Orthorhombic Ni3AgAl4 from first principles

This crystal was modelled from Ni3AgZn4 (Cmmm; itself made from NiZn by substitution) by replacing Zn by Al.

Method
We optimised the atoms and lattice with plane-wave PBEsol in VASP, keeping the symmetry. For comparison we relaxed it with the machine-learned potential PET-OMat-S.

Computing times, on virtual CPUs of a shared server
Method | k-points | One run
PBEsol (VASP) | 7×7×14 | 3.8 min on 1 CPU
PET-OMat-S | n/a | under 1 s on 1 CPU
One run is the wall time to compute the 8-atom cell from scratch, at fixed geometry with those k-points, plus any analysis of its bands, orbitals and charges, which differs between methods.

The density of states is a broadened average over interpolated bands, and can be 20% or more from the value at the Fermi level itself. The properties listed below are for a state with no moment on Ni.

Structure
The crystal is orthorhombic, Cmmm (No. 65), with a = 6.022 Å, b = 11.802 Å, c = 2.863 Å. Its sites are Ni 2a (0, 0, 0), 4i (0, 0.2620, 0); Al 8q (0.226, 0.1334, 1/2); Ag 2b (0, 1/2, 0).

Properties
Property | PBEsol | PET-OMat-S
Formation energy (eV/atom) | −0.515 | −0.490
Volume per atom (Å³) | 12.72 | 13.06
Bulk modulus (GPa) | n/a | 141
Density of states at E_F (states/eV per atom) | 0.33 | n/a

It has no band gap in PBEsol.

Stability
At 0 K, PET-OMat-S finds no imaginary vibration in a supercell of 16 atoms.